Relaxed structures: UFe2Si2

In UFe2Si2, one Fe atom in 10 was replaced by Cr or Mn. All runs used one cell of 25 atoms, in which the atoms and the lattice relaxed.

Mn substituting for Fe in UFe2Si2 (I4/mmm), 1 in 10, spin-polarized, relaxed in PBEsol:
{"group": "I-4", "cell": {"a": 8.755, "c": 9.14}, "sites": [["Fe", "2c", 0, 0.5, 0.25], ["Fe", "8g", 0.0995, 0.7993, 0.2518], ["Fe", "8g", 0.1006, 0.8013, 0.7504], ["Mn", "2d", 0, 0.5, 0.75], ["Si", "4e", 0, 0, 0.3699], ["Si", "8g", 0.0989, 0.3003, 0.1299], ["Si", "8g", 0.1014, 0.2976, 0.8693], ["U", "2a", 0, 0, 0], ["U", "8g", 0.0993, 0.3009, 0.5037]]}
